Crystal record: Mg2InAl3O8 (Cm)

The starting structure is that of InGaZnO4 (R3m), with Zn replaced by Mg and half of the In replaced by Al and Ga replaced by Al in one ordered arrangement.

PBE: plane-wave DFT, gave the structure
HSE06+D3(BJ)-ATM: hybrid DFT, at the PBE geometry
MACE-MPA-0: machine-learned potential, relaxed for itself

Computing times, on virtual CPUs of a shared Intel Xeon (Granite Rapids) server
Method | k-points | One run
PBE | 8×5×8 | 2.6 min on 1 CPU
r2SCAN | 8×5×8 | 2.2 min on 1 CPU
HSE06+D3(BJ)-ATM | 5×3×5 | 5.2 min on 2 CPUs
MACE-MPA-0 | n/a | under 1 s on 1 CPU
One run is the wall time to compute the 14-atom cell from scratch, at fixed geometry with those k-points, plus any analysis of its bands, orbitals and charges, which differs between methods.

In PBE, the valence edge lies off the points of symmetry and was only roughly located, which at times puts the hole mass 10% or more off.

The crystal is monoclinic (Cm). Its primitive cell in POSCAR format:
Mg2InAl3O8
1.0
0 3.2039 0
0.6361 0 -5.5399
-8.4664 -1.602 0.0213
O Mg Al In
8 2 3 1
Direct
0.5538 0.8755 0.1076
0.9336 0.6785 0.8673
0.8157 0.9395 0.6313
0.7067 0.5665 0.4134
0.053 0.3185 0.106
0.4332 0.119 0.8663
0.3234 0.4414 0.6469
0.2086 0.0716 0.4171
0.6729 0.8937 0.3457
0.1712 0.3846 0.3425
0.8201 0.612 0.6403
0.9942 0.9975 0.9885
0.3209 0.104 0.6417
0.4927 0.4976 0.9854

In has 6 O at 2.20 to 2.24 Å.

At 0 K, MACE-MPA-0 finds no imaginary vibration in a supercell of 28 atoms.

Band gap (eV): PBE gives 2.90, HSE06+D3(BJ)-ATM gives 4.51
Formation energy (eV/atom): PBE gives −2.583, MACE-MPA-0 gives −2.754
Volume per atom (Å³): PBE gives 10.73, MACE-MPA-0 gives 10.75
Bulk modulus (GPa): MACE-MPA-0 gives 167
Harmonic-mean electron mass (m_e): PBE gives 0.327
Harmonic-mean hole mass (m_e): PBE gives 3.67

In PBE the gap is indirect; the valence edge is mainly O p.